LuBiAl2O6 (Fm-3m)

This crystal was modelled from LaYAl2O6 (Fm-3m; itself made from LaAlO3 by substitution) by replacing La by Lu, then replacing Y by Bi.

Method
The geometry is from PBEsol (VASP, 520 eV cutoff) under symmetry constraints. Single-point runs followed with the hybrid HSE06@PBE (GPAW). Values from the machine-learned potential MACE-MPA-0 and r2SCAN (GPAW) follow a separate relaxation.

A machine-learned potential finds that this structure, once disturbed, distorts and gains at least 122 meV per atom. Spin-orbit coupling is left out of the properties listed below, though the crystal holds Bi. PBEsol (VASP): With the Lu_3 pseudopotential, Lu's bonds to O and F come out up to about 1% shorter than in all-electron runs with the same functional, and volumes up to 4% smaller.

Structure
data_LuBiAl2O6
_symmetry_space_group_name_H-M 'Fm-3m'
_symmetry_Int_Tables_number 225
_cell_length_a 7.399
_cell_length_b 7.399
_cell_length_c 7.399
_cell_angle_alpha 90
_cell_angle_beta 90
_cell_angle_gamma 90
loop_
_atom_site_label
_atom_site_fract_x
_atom_site_fract_y
_atom_site_fract_z
O1 0 0.25 0.25
Al1 0.25 0.25 0.25
Bi1 0 0 0
Lu1 0 0 0.5

Al has 6 O at 1.85 Å.

Properties
Band gap (eV): PBEsol gives 2.42, HSE06@PBE gives 4.00, r2SCAN gives 2.94
Formation energy (eV/atom): PBEsol gives −2.701, MACE-MPA-0 gives −2.714, r2SCAN gives −2.750
Volume per atom (Å³): PBEsol gives 10.12, MACE-MPA-0 gives 10.47, r2SCAN gives 10.27
Bulk modulus (GPa): PBEsol gives 213, MACE-MPA-0 gives 199
Harmonic-mean electron mass (m_e): PBEsol gives 0.242
Mean electronic permittivity: PBEsol gives 6.19

In PBEsol the gap is indirect; the valence edge is mainly O p; the conduction edge is mainly Bi p.

Stability
At 0 K, PBEsol finds it unstable, with imaginary vibration at the zone centre (down to 295i cm⁻¹).

Computing times, on virtual CPUs of a shared server
Method | k-points | One run
PBEsol (VASP) | 6×6×6 | not given
r2SCAN (GPAW) | 6×6×6 | 13 min on 8 CPUs
HSE06@PBE (GPAW) | 4×4×4 | 7.1 min on 4 CPUs
MACE-MPA-0 | n/a | under 1 s on 1 CPU
One run is the wall time to compute the 10-atom cell from scratch, at fixed geometry with those k-points, plus any analysis of its bands, orbitals and charges, which differs between methods.